Relaxed structures: Ge2N2O

A uniaxial stress strained Ge2N2O along [001]. Positive strain is tensile. The atoms and the rest of the lattice relaxed, so that the only stress is the imposed one.

Ge2N2O (Cmc21), -1.2% uniaxial strain along [001], relaxed in PBE (VASP):
{"group": "Cmc2_1", "cell": {"a": 9.451, "b": 5.843, "c": 5.117}, "sites": [["Ge", "8b", 0.1744, 0.1551, 0.3821], ["N", "8b", 0.2077, 0.1284, 0.7338], ["O", "4a", 0, 0.2426, 0.2961]]}

Ge2N2O (Cmc21), +1.2% uniaxial strain along [001], relaxed in PBE (VASP):
{"group": "Cmc2_1", "cell": {"a": 9.414, "b": 5.834, "c": 5.242}, "sites": [["Ge", "8b", 0.1761, 0.1531, 0.3828], ["N", "8b", 0.2102, 0.1274, 0.7289], ["O", "4a", 0, 0.2397, 0.3046]]}

Ge2N2O (Cmc21), +2.4% uniaxial strain along [001], relaxed in PBE (VASP):
{"group": "Cmc2_1", "cell": {"a": 9.397, "b": 5.828, "c": 5.304}, "sites": [["Ge", "8b", 0.1769, 0.1522, 0.3829], ["N", "8b", 0.2113, 0.127, 0.7266], ["O", "4a", 0, 0.2387, 0.309]]}

Ge2N2O (Cmc21), +2.4% uniaxial strain along [001], other dimensions held, relaxed in PBE (VASP):
{"group": "Cmc2_1", "cell": {"a": 9.432, "b": 5.839, "c": 5.304}, "sites": [["Ge", "8b", 0.1769, 0.1519, 0.3828], ["N", "8b", 0.2123, 0.1266, 0.7262], ["O", "4a", 0, 0.2357, 0.3098]]}
